Relaxed structures: Ag2Ta2P3Cl3

In Ag2Ta2P3Cl3, every Ag atom was replaced by Li, K, Cu or Au. Each began in the structure of Ag2Ta2P3Cl3, and the atoms and the lattice relaxed within its symmetry.

Au2Ta2P3Cl3 (Amm2), held on the lattice of Ag2Ta2P3Cl3, relaxed in PBE (VASP):
{"group": "Amm2", "cell": {"a": 8.929, "b": 3.209, "c": 13.825}, "sites": [["Au", "4c", 0.3442, 0, 0.9731], ["Cl", "2a", 0, 0, 0.9018], ["Cl", "4c", 0.1581, 0, 0.6647], ["P", "2b", 0.5, 0, 0.1221], ["P", "4c", 0.2998, 0, 0.3349], ["Ta", "2a", 0, 0, 0.267], ["Ta", "2b", 0.5, 0, 0.7636]]}
